Relaxed structures: H2AlCl5

In H2AlCl5, a fraction x of the Al atoms was replaced by In. Every composition used one cell of 16 atoms with 2 of these sites, and the atoms and the lattice relaxed.

H2AlCl5 (P1), relaxed in rev-vdW-DF2 (VASP):
16
Lattice="-2.5723 5.9685 -0.5819 2.614 0.6396 5.9424 7.6235 -0.6262 -5.6918" pbc="T T T"
Al 7.55 -0.532 -5.523
Cl 6.298 0.078 -3.957
Cl 3.718 2.697 -3.17
H 4.646 2.203 -2.399
Cl 1.103 5.123 -1.87
Cl 6.221 5.13 -1.744
H 0 4.811 -0.985
Cl 1.016 1.597 -0.855
H 5.118 4.818 -0.86
Cl 6.135 1.604 -0.729
Cl -1.313 4.399 0.093
Cl 3.806 4.406 0.218
Al 5.045 0.101 0.294
Cl 3.793 0.711 1.86
Cl 1.214 3.33 2.647
H 2.141 2.836 3.418

H2InCl5 (P1), relaxed in rev-vdW-DF2 (VASP):
16
Lattice="-2.6141 6.1817 -0.4407 2.5637 0.764 5.9566 7.7397 -0.7998 -5.818" pbc="T T T"
In 7.712 -0.652 -5.497
Cl 6.15 0.001 -3.901
Cl 3.755 2.67 -3.208
H 4.747 2.293 -2.447
Cl 1.023 5.252 -1.905
Cl 6.174 5.234 -1.835
H 0.015 4.863 -1.013
Cl 1.14 1.803 -0.869
H 5.167 4.845 -0.943
Cl 6.292 1.785 -0.8
Cl -1.272 4.38 0.216
Cl 3.88 4.362 0.286
In 5.124 0.13 0.39
Cl 3.562 0.783 1.986
Cl 1.167 3.452 2.68
H 2.159 3.075 3.44
